Computed properties of ZrRuPdSi2 (I-4m2)

This crystal was built from ZrRuNiSi2 (I-4m2; itself made from Co2HfSi2 by substitution) by replacing Ni by Pd.

Method
Structure relaxed by PBE in the program VASP. Relaxed separately: the machine-learned potential PET-OMat-S.

Computing times, on virtual CPUs of a shared server
Method | k-points | One run
PBE (VASP) | 11×11×11 | 78 s on 1 CPU
PET-OMat-S | n/a | under 1 s on 1 CPU
One run is the wall time to compute the 5-atom cell from scratch, at fixed geometry with those k-points, plus any analysis of its bands, orbitals and charges, which differs between methods.

The plasma energy is the unscreened one, from the bands' slopes on the Fermi surface, which was sampled on a fine grid of its own, and not on the k-mesh. It is not the plasmon's energy, which is shifted by transitions between bands. Among metals that have been measured, Drude fits to optical data mostly come within 10% of such values for simple and noble metals. They are up to about 40% lower for transition metals and their compounds, and lower still for strongly correlated ones. The mean over directions is a root mean square. The product ρλ of resistivity and mean free path follows from the Fermi surface alone, which was sampled on a fine grid of its own, and not on the k-mesh. It assumes one mean free path λ for all electrons, and gives neither ρ nor λ by itself. The smaller it is, the less resistivity a thin film's or wire's surfaces add. As a guide to real films it is rough: among metals that have been measured, fits to resistivity against thickness match it for some, and are larger for most, at times tenfold. The mean over directions is a harmonic one, and can be far from the value in any one direction: here the values in the basal plane and along c differ by a factor of up to 1.8.

Structure
The crystal is tetragonal (I-4m2). Its primitive cell in extended XYZ format, in Å:
5
Lattice="0 -3.9521 0 -3.9521 0 0 1.976 -1.976 -5.0308" pbc="T T T"
Si -1.976 -1.976 -1.16
Si 0 -3.952 -3.871
Pd 0 -1.976 -2.515
Zr 0 0 0
Ru -1.976 -3.952 -2.515

Stability
At 0 K, PET-OMat-S finds no imaginary vibration in a supercell of 40 atoms.

Properties
Property | Method and value
Formation energy (eV/atom) | PBE gives −0.769, PET-OMat-S gives −0.767
Volume per atom (Å³) | PBE gives 15.72, PET-OMat-S gives 15.75
Drude plasma energy (mean over directions), in eV | PBE gives 4.71
Resistivity times mean free path, ρλ (mean over directions), in 10⁻¹⁶ Ω m² | PBE gives 12.8

It has no band gap in PBE, and the states at the Fermi level are mainly Zr d and Ru d.